Hexagonal Ti3Pt3Ge2Si from first principles

Ti3Pt3Ge2Si was derived from Ti3Pd3Ge2Si (P-62m) by replacing Pd by Pt.

Method
r2SCAN: meta-GGA DFT (VASP), gave the structure
HSE06: hybrid DFT (VASP), at the r2SCAN geometry
PBEsol: plane-wave DFT (VASP), relaxed for itself
PET-OMat-S: machine-learned potential, relaxed for itself

Computing times, on virtual CPUs of a shared Intel Xeon server
Method | k-points | One run
r2SCAN (VASP) | 6×6×9 | not given
r2SCAN (GPAW) | 6×6×9 | 2 min on 6 CPUs
PBEsol (VASP) | 6×6×9 | not given
r2SCAN-L (VASP) | 6×6×9 | not given
MS2 (VASP) | 6×6×9 | not given
HSE06 (VASP) | 6×6×8 | not given
PET-OMat-S | n/a | under 1 s on 1 CPU
PBEsol+DMFT (w2dynamics) | 12×8×8 | not given
One run is the wall time to compute the 9-atom cell from scratch, at fixed geometry with those k-points, plus any analysis of its bands, orbitals and charges, which differs between methods. HSE06 (VASP) takes its exact exchange from every second k-point along each axis. DMFT's k-points and times are for primitive cells, which can have fewer atoms, and one run covers its bands and all the iterations of its loop.

HSE06 tends to make a metal's bands too wide and its moments too large, so a GGA is often nearer to measurement. The density of states is a broadened average over interpolated bands, and can be 20% or more from the value at the Fermi level itself. A review of the runs doubts the density of states, as the average over energy may be far from the value at the Fermi level itself, and can even change the other way.

Structure
The crystal is hexagonal, P-62m (No. 189), with a = 6.519 Å, c = 3.749 Å. Its sites are Si 1a (0, 0, 0); Ti 3f (0, 0.4112, 0); Ge 2d (1/3, 2/3, 1/2); Pt 3g (0, 0.7457, 1/2).

Properties
Property | Method and value
Formation energy (eV/atom) | r2SCAN gives −0.893, PBEsol gives −0.893, PET-OMat-S gives −0.808
Volume per atom (Å³) | r2SCAN gives 15.33, PBEsol gives 15.07, PET-OMat-S gives 15.59
Bulk modulus (GPa) | PET-OMat-S gives 171
Density of states within 0.4 eV of E_F (states/eV per atom) | r2SCAN gives 0.60, HSE06 gives 0.40, PBEsol gives 0.66

It has no band gap in r2SCAN, and the states at the Fermi level are mainly Ti d and Pt d. It has none in HSE06 either. Dynamical mean-field theory (PBEsol+DMFT in w2dynamics; U = 3.7 eV and J = 0.57 eV on Ti d) describes the paramagnet at 600 K. Such results depend on U and J. The paramagnet is a Fermi liquid. It has a mass enhancement of 1.2 and no large unscreened d moment.

Stability
At 0 K, PET-OMat-S finds no imaginary vibration in a supercell of 72 atoms.